Relaxed structures: TiSe2O6

Biaxial strain was applied to TiSe2O6 in the (001) plane. Positive strain is tensile. The atoms and the rest of the lattice relaxed, so that the only stress is the imposed one.

TiSe2O6 (P21/c), -0.8% biaxial strain in the (001) plane, relaxed in PBEsol (GPAW):
{"group": "P2_1/c", "cell": {"a": 4.728, "b": 8.291, "c": 6.818, "beta": 109.51}, "sites": [["O", "4e", 0.1779, 0.1627, 0.9143], ["O", "4e", 0.231, 0.6536, 0.3218], ["O", "4e", 0.3888, 0.5544, 0.7447], ["Se", "4e", 0.1164, 0.6478, 0.8163], ["Ti", "2b", 0.5, 0, 0]]}

TiSe2O6 (P21/c), +0.8% biaxial strain in the (001) plane, relaxed in PBEsol (GPAW):
{"group": "P2_1/c", "cell": {"a": 4.804, "b": 8.425, "c": 6.78, "beta": 111.53}, "sites": [["O", "4e", 0.1667, 0.1529, 0.9123], ["O", "4e", 0.2374, 0.6581, 0.3225], ["O", "4e", 0.4071, 0.5565, 0.7505], ["Se", "4e", 0.1373, 0.6447, 0.8218], ["Ti", "2b", 0.5, 0, 0]]}

TiSe2O6 (P21/c), +1.6% biaxial strain in the (001) plane, relaxed in PBEsol (GPAW):
{"group": "P2_1/c", "cell": {"a": 4.843, "b": 8.492, "c": 6.775, "beta": 112.56}, "sites": [["O", "4e", 0.1629, 0.1491, 0.9128], ["O", "4e", 0.2389, 0.6587, 0.3205], ["O", "4e", 0.4145, 0.5592, 0.7515], ["Se", "4e", 0.1462, 0.6448, 0.8226], ["Ti", "2b", 0.5, 0, 0]]}

TiSe2O6 (P21/c), +1.6% biaxial strain in the (001) plane, other dimensions held, relaxed in PBEsol (GPAW):
{"group": "P2_1/c", "cell": {"a": 4.842, "b": 8.492, "c": 6.806, "beta": 110.83}, "sites": [["O", "4e", 0.172, 0.1554, 0.912], ["O", "4e", 0.2387, 0.6553, 0.3175], ["O", "4e", 0.3943, 0.5592, 0.7419], ["Se", "4e", 0.1315, 0.6499, 0.8169], ["Ti", "2b", 0.5, 0, 0]]}
